Relaxed structures: MgSb2

Films of MgSb2 with (010) faces were cut to different thicknesses. Each has the bulk's composition, and bare surfaces. The in-plane lattice was held at the bulk's, and all atoms relaxed.

The (010) surface of MgSb2 (P21/m), 6.0 Å film, relaxed in PBEsol (VASP):
9
Lattice="8.4422 0.0009 0 -0.244 4.5729 0 0 0 17.0331" pbc="T T F"
Sb 7.668 3.645 6.303
Mg 5.968 1.116 6.519
Sb 3.135 1.255 7.085
Sb 8.294 0.989 8.517
Sb 5.514 3.193 8.517
Mg 1.739 3.43 8.517
Sb 3.135 1.255 9.948
Mg 5.968 1.116 10.514
Sb 7.668 3.645 10.73

The (010) surface of MgSb2 (P21/m), 8.1 Å film, relaxed in PBEsol (VASP):
12
Lattice="8.4422 0.0009 0 -0.244 4.5729 0 0 0 19.0497" pbc="T T F"
Sb 2.692 2.471 5.891
Sb 7.678 4.288 6.851
Mg 5.255 2.612 7.235
Mg 3.242 0.213 7.438
Sb 0.821 2.258 8.14
Sb 5.921 0.395 8.861
Sb 2.277 4.179 10.188
Sb 7.378 2.316 10.91
Mg 4.957 4.361 11.612
Mg 2.943 1.962 11.815
Sb 0.521 0.286 12.199
Sb 5.507 2.103 13.159

The (010) surface of MgSb2 (P21/m), 10.1 Å film, relaxed in PBEsol (VASP):
15
Lattice="8.4422 0.0009 0 -0.244 4.5729 0 0 0 21.0662" pbc="T T F"
Sb 7.21 3.302 6.343
Mg 5.595 0.808 6.74
Sb 3.019 1.936 7.183
Sb 0.049 0.484 8.382
Sb 5.419 3.086 8.663
Mg 2.535 4.177 8.741
Mg 6.172 0.882 10.533
Sb 3.04 1.873 10.533
Sb -0.068 3.022 10.533
Mg 2.535 4.177 12.326
Sb 5.419 3.086 12.404
Sb 0.049 0.484 12.684
Sb 3.019 1.936 13.883
Mg 5.595 0.808 14.326
Sb 7.21 3.302 14.723
